Ba2ScZrO6 (Fm-3m)

This crystal was modelled from Ba2ScSnO6 (Fm-3m) by replacing Sn by Zr.

Method
The geometry is from r2SCAN (our DFT code, 500 eV cutoff) under symmetry constraints. Single-point runs followed with the hybrid HSE06 (our DFT code) and the hybrid HISS (our DFT code). Values from the machine-learned potential SevenNet-l3i5 follow a separate relaxation.

Computing times, on virtual CPUs of a shared AMD EPYC server
Method | k-points | One run
r2SCAN (our DFT code) | 7×7×7 | 13 s on 1 CPU
r2SCAN (VASP) | 7×7×7 | not given
r2SCAN (our DFT code, second run) | 7×7×7 | 12 s on 1 CPU
TM (VASP) | 7×7×7 | not given
HSE06 (our DFT code) | 7×7×7 | 1.9 min on 6 CPUs
HISS (our DFT code) | 7×7×7 | 3.2 min on 6 CPUs
SevenNet-l3i5 | n/a | under 1 s on 1 CPU
One run is the wall time to compute the 10-atom cell from scratch, at fixed geometry with those k-points, plus any analysis of its bands, orbitals and charges, which differs between methods.

HSE06 tends to make a metal's bands too wide and its moments too large, so a GGA is often nearer to measurement. HISS tends to make a metal's bands too wide and its moments too large, so a GGA is often nearer to measurement. HISS is a doubly range-separated hybrid on PBE, with exact exchange only at middle range. The density of states is a broadened average over interpolated bands, and can be 20% or more from the value at the Fermi level itself.

Structure
The crystal is cubic (Fm-3m). Its primitive cell in extended XYZ format, in Å:
10
Lattice="0 4.1951 4.1951 4.1951 0 4.1951 4.1951 4.1951 0" pbc="T T T"
O 2.102 4.195 4.195
O 6.288 4.195 4.195
O 4.195 2.102 4.195
O 4.195 6.288 4.195
O 4.195 4.195 2.102
O 4.195 4.195 6.288
Sc 0 0 0
Zr 4.195 4.195 4.195
Ba 2.098 2.098 2.098
Ba 6.293 6.293 6.293

Properties
Property | Method and value
Formation energy (eV/atom) | r2SCAN gives −3.324, SevenNet-l3i5 gives −3.027
Volume per atom (Å³) | r2SCAN gives 14.77, SevenNet-l3i5 gives 15.19
Bulk modulus (GPa) | SevenNet-l3i5 gives 132
Density of states at E_F (states/eV per atom) | r2SCAN gives 0.70, HSE06 gives 0.50, HISS gives 0.50
Shear modulus (GPa) | SevenNet-l3i5 gives 64
Debye temperature from elasticity (K) | SevenNet-l3i5 gives 457
Highest phonon at Γ (cm⁻¹) | SevenNet-l3i5 gives 720

It has no band gap in r2SCAN, and the states at the Fermi level are mainly O p. It has none in HSE06 or HISS either. LDA in our DFT code disagrees on the shear modulus, giving 82 GPa.

Stability
At 0 K, LDA in our DFT code finds no imaginary vibration at the zone centre, though SevenNet-l3i5 finds a vibration that is very soft or unstable.